Relaxed structures: WP4

In WP4, every P atom was replaced by As or Sb. Each began in the structure of WP4, and the atoms and the lattice relaxed within its symmetry.

WP4 (C2/c), relaxed in rMS-RPBEl (VASP):
{"group": "C2/c", "cell": {"a": 5.319, "b": 11.135, "c": 5.847, "beta": 110.92}, "sites": [["P", "8f", 0.2215, 0.4047, 0.8167], ["P", "8f", 0.2231, 0.2781, 0.3119], ["W", "4e", 0, 0.0593, 0.75]]}

WAs4 (C2/c), relaxed in PBEsol (our DFT code):
{"group": "C2/c", "cell": {"a": 5.753, "b": 11.803, "c": 6.106, "beta": 110.06}, "sites": [["As", "8f", 0.2261, 0.2869, 0.3069], ["As", "8f", 0.2303, 0.4085, 0.8277], ["W", "4e", 0, 0.0545, 0.75]]}

WAs4 (C2/c), relaxed in rMS-RPBEl (VASP):
{"group": "C2/c", "cell": {"a": 5.778, "b": 11.853, "c": 6.15, "beta": 110.15}, "sites": [["As", "8f", 0.2266, 0.2865, 0.3072], ["As", "8f", 0.231, 0.4088, 0.8277], ["W", "4e", 0, 0.0549, 0.75]]}

WSb4 (C2/c), relaxed in PBEsol (our DFT code):
{"group": "C2/c", "cell": {"a": 6.46, "b": 12.971, "c": 6.648, "beta": 109.71}, "sites": [["Sb", "8f", 0.2321, 0.2981, 0.3032], ["Sb", "8f", 0.2401, 0.4105, 0.8355], ["W", "4e", 0, 0.0507, 0.75]]}

WSb4 (C2/c), relaxed in rMS-RPBEl (VASP):
{"group": "C2/c", "cell": {"a": 6.486, "b": 13.031, "c": 6.7, "beta": 109.75}, "sites": [["Sb", "8f", 0.233, 0.298, 0.3033], ["Sb", "8f", 0.2416, 0.4111, 0.8363], ["W", "4e", 0, 0.0513, 0.75]]}
